Crystal record: Na2PbO2 (I4/mmm)

This crystal was modelled from Na2HgO2 (I4/mmm) by replacing Hg by Pb.

How was it computed?
Structure relaxed by PBEsol in the program Quantum ESPRESSO. Relaxed separately: the machine-learned potential SevenNet-l3i5.

Computing times, on virtual CPUs of a shared server
Method | k-points | One run
PBEsol (Quantum ESPRESSO) | 10×10×10 | 2.1 min on 4 CPUs
TPSS (VASP) | 10×10×10 | not given
SevenNet-l3i5 | n/a | under 1 s on 1 CPU
One run is the wall time to compute the 5-atom cell from scratch, at fixed geometry with those k-points, plus any analysis of its bands, orbitals and charges, which differs between methods.

A machine-learned potential finds that this structure, once disturbed, distorts and gains at least 258 meV per atom. The density of states is a broadened average over interpolated bands, and can be 20% or more from the value at the Fermi level itself.

Where are the atoms?
data_Na2PbO2
_symmetry_space_group_name_H-M 'I4/mmm'
_symmetry_Int_Tables_number 139
_cell_length_a 3.357
_cell_length_b 3.357
_cell_length_c 14.164
_cell_angle_alpha 90
_cell_angle_beta 90
_cell_angle_gamma 90
loop_
_atom_site_label
_atom_site_fract_x
_atom_site_fract_y
_atom_site_fract_z
O1 0 0 0.1517
Na1 0 0 0.3207
Pb1 0 0 0

What is known of its stability?
At 0 K, SevenNet-l3i5 finds it unstable, with imaginary vibration at the zone centre (down to 101i cm⁻¹).

What does the calculation predict?
Method | Formation energy (eV/atom) | Volume per atom (Å³) | Bulk modulus (GPa) | Density of states at E_F (states/eV per atom)
PBEsol | −0.982 | 15.96 | n/a | 0.34
SevenNet-l3i5 | −0.966 | 16.32 | 30 | n/a

It has no band gap in PBEsol, and the states at the Fermi level are mainly O p.